Relaxed structures: TiNbRu4IrAl3

In TiNbRu4IrAl3, every Ir atom was replaced by Ni, Rh or Pt. Each began in the structure of TiNbRu4IrAl3, and the atoms and the lattice relaxed within its symmetry.

TiNbRu4IrAl3 (Amm2), relaxed in PBEsol (VASP):
{"group": "Amm2", "cell": {"a": 3.061, "b": 4.296, "c": 21.238}, "sites": [["Al", "2a", 0, 0, 0.4018], ["Al", "2a", 0, 0, 0.8039], ["Al", "2a", 0, 0, 0.9956], ["Ir", "2b", 0.5, 0, 0.0996], ["Nb", "2a", 0, 0, 0.2063], ["Ru", "2b", 0.5, 0, 0.3016], ["Ru", "2b", 0.5, 0, 0.5007], ["Ru", "2b", 0.5, 0, 0.6976], ["Ru", "2b", 0.5, 0, 0.8999], ["Ti", "2a", 0, 0, 0.5931]]}

TiNbRu4IrAl3 (Amm2), relaxed in PBE (CP2K):
{"group": "Amm2", "cell": {"a": 3.099, "b": 4.347, "c": 21.486}, "sites": [["Al", "2a", 0, 0, 0.4019], ["Al", "2a", 0, 0, 0.804], ["Al", "2a", 0, 0, 0.9958], ["Ir", "2b", 0.5, 0, 0.0994], ["Nb", "2a", 0, 0, 0.2063], ["Ru", "2b", 0.5, 0, 0.3016], ["Ru", "2b", 0.5, 0, 0.5007], ["Ru", "2b", 0.5, 0, 0.6974], ["Ru", "2b", 0.5, 0, 0.8999], ["Ti", "2a", 0, 0, 0.593]]}

TiNbRu4NiAl3 (Amm2), relaxed in PBE (CP2K):
{"group": "Amm2", "cell": {"a": 3.122, "b": 4.29, "c": 21.207}, "sites": [["Al", "2a", 0, 0, 0.401], ["Al", "2a", 0, 0, 0.8047], ["Al", "2a", 0, 0, 0.999], ["Nb", "2a", 0, 0, 0.203], ["Ni", "2b", 0.5, 0, 0.0998], ["Ru", "2b", 0.5, 0, 0.2996], ["Ru", "2b", 0.5, 0, 0.5021], ["Ru", "2b", 0.5, 0, 0.6954], ["Ru", "2b", 0.5, 0, 0.9025], ["Ti", "2a", 0, 0, 0.5928]]}

TiNbRu4RhAl3 (Amm2), relaxed in PBE (CP2K):
{"group": "Amm2", "cell": {"a": 3.111, "b": 4.334, "c": 21.452}, "sites": [["Al", "2a", 0, 0, 0.4019], ["Al", "2a", 0, 0, 0.804], ["Al", "2a", 0, 0, 0.9961], ["Nb", "2a", 0, 0, 0.206], ["Rh", "2b", 0.5, 0, 0.0993], ["Ru", "2b", 0.5, 0, 0.3013], ["Ru", "2b", 0.5, 0, 0.5009], ["Ru", "2b", 0.5, 0, 0.6976], ["Ru", "2b", 0.5, 0, 0.9], ["Ti", "2a", 0, 0, 0.593]]}

TiNbRu4PtAl3 (Amm2), relaxed in r2SCAN (VASP):
{"group": "Amm2", "cell": {"a": 3.128, "b": 4.305, "c": 21.33}, "sites": [["Al", "2a", 0, 0, 0.4018], ["Al", "2a", 0, 0, 0.8056], ["Al", "2a", 0, 0, 0.994], ["Nb", "2a", 0, 0, 0.2079], ["Pt", "2b", 0.5, 0, 0.0984], ["Ru", "2b", 0.5, 0, 0.3013], ["Ru", "2b", 0.5, 0, 0.5012], ["Ru", "2b", 0.5, 0, 0.6966], ["Ru", "2b", 0.5, 0, 0.9006], ["Ti", "2a", 0, 0, 0.5926]]}

TiNbRu4PtAl3 (Amm2), relaxed in PBE (CP2K):
{"group": "Amm2", "cell": {"a": 3.15, "b": 4.332, "c": 21.452}, "sites": [["Al", "2a", 0, 0, 0.4018], ["Al", "2a", 0, 0, 0.805], ["Al", "2a", 0, 0, 0.9944], ["Nb", "2a", 0, 0, 0.2079], ["Pt", "2b", 0.5, 0, 0.0988], ["Ru", "2b", 0.5, 0, 0.301], ["Ru", "2b", 0.5, 0, 0.5014], ["Ru", "2b", 0.5, 0, 0.6965], ["Ru", "2b", 0.5, 0, 0.9005], ["Ti", "2a", 0, 0, 0.5928]]}
